Relaxed structures: GaAl2As3

In GaAl2As3, one Al atom in 10 was replaced by Be or Pb. All runs used one cell of 30 atoms, in which the atoms and the lattice relaxed.

GaAl2As3 (C2/m), relaxed in PBEsol (GPAW):
{"group": "C2/m", "cell": {"a": 6.439, "b": 11.265, "c": 3.732, "beta": 125.25}, "sites": [["Al", "4h", 0, 0.3349, 0.5], ["As", "2b", 0, 0.5, 0], ["As", "4g", 0, 0.1718, 0], ["Ga", "2c", 0, 0, 0.5]]}

Be substituting for Al in GaAl2As3 (C2/m), 1 in 10, relaxed in PBEsol (GPAW):
30
Lattice="5.5711 2.6149 -5.604 5.5711 2.6149 5.604 7.4302 -5.234 0" pbc="T T T"
Al 9.282 0.091 -3.749
As 5.56 2.57 -3.678
As 14.939 -0.015 -1.995
As 3.707 -0.014 -1.928
As 7.429 -0.002 -1.92
As 11.151 0.01 -1.928
Al 11.126 2.629 -1.86
Al 7.468 -2.614 -1.814
Al 11.144 -2.619 -1.837
Al 7.39 2.611 -1.814
As 5.576 -2.601 0.007
Ga 1.808 -0.004 -0.043
Ga 5.553 0.018 0.018
Ga 9.305 -0.021 0.018
Ga 13.05 0 -0.043
Ga 16.715 -0.004 -0.008
As 9.282 2.598 0.007
As 13 2.613 -0.002
As 9.349 -2.636 0.064
As 12.939 -2.601 0.064
Be 11.144 -2.619 1.831
Al 7.442 -2.646 1.851
As 11.169 -0.137 1.924
As 7.429 -0.002 1.925
As 14.869 0.041 1.926
As 3.689 0.134 1.924
Al 11.147 2.521 1.855
Al 7.416 2.642 1.851
As 12.92 -2.608 3.609
Al 9.303 -0.017 3.744

Pb substituting for Al in GaAl2As3 (C2/m), 1 in 10, relaxed in PBEsol (GPAW):
30
Lattice="5.6565 2.6763 -5.6714 5.6565 2.6763 5.6714 7.5075 -5.2799 0" pbc="T T T"
Al 9.418 -0.134 -3.806
As 13.152 -2.52 -3.718
As 3.77 0.025 -1.96
As 7.528 0.029 -1.962
As 11.286 0.033 -1.96
Al 7.442 -2.649 -1.943
Al 11.282 -2.611 -1.868
Al 7.615 2.707 -1.943
As 14.874 0.085 -1.795
Al 11.347 2.668 -1.846
As 9.264 -2.584 -0.136
As 5.793 2.642 -0.136
As 5.617 -2.646 -0.015
Ga 5.672 0.001 -0.029
Ga 9.385 0.057 -0.029
Ga 16.939 0.065 -0.013
As 9.44 2.704 -0.015
As 13.185 2.705 0.029
Ga 1.978 0.03 0.082
Ga 13.078 0.028 0.082
Al 7.495 -2.575 1.855
Pb 11.282 -2.611 1.911
As 3.802 -0.227 1.944
As 11.255 0.285 1.944
Al 7.561 2.633 1.855
Al 11.295 2.868 1.865
As 7.528 0.029 1.951
As 15.069 -0.026 1.953
Al 9.366 0.066 3.825
As 5.839 2.649 3.877
